Relaxed structures: Ru

In pure Ru, every Ru atom was replaced by Mg, Re or Os. Each began in the structure of Ru, and the atoms and the lattice relaxed within its symmetry.

Ru (P63/mmc), relaxed in revTPSS (VASP):
{"group": "P6_3/mmc", "cell": {"a": 2.689, "c": 4.249}, "sites": [["Ru", "2c", "1/3", "2/3", 0.25]]}

Mg (P63/mmc), relaxed in revTPSS (VASP):
{"group": "P6_3/mmc", "cell": {"a": 3.195, "c": 5.116}, "sites": [["Mg", "2c", "1/3", "2/3", 0.25]]}

Re (P63/mmc), relaxed in revTPSS (VASP):
{"group": "P6_3/mmc", "cell": {"a": 2.748, "c": 4.442}, "sites": [["Re", "2c", "1/3", "2/3", 0.25]]}

Os (P63/mmc), relaxed in revTPSS (VASP):
{"group": "P6_3/mmc", "cell": {"a": 2.725, "c": 4.308}, "sites": [["Os", "2c", "1/3", "2/3", 0.25]]}
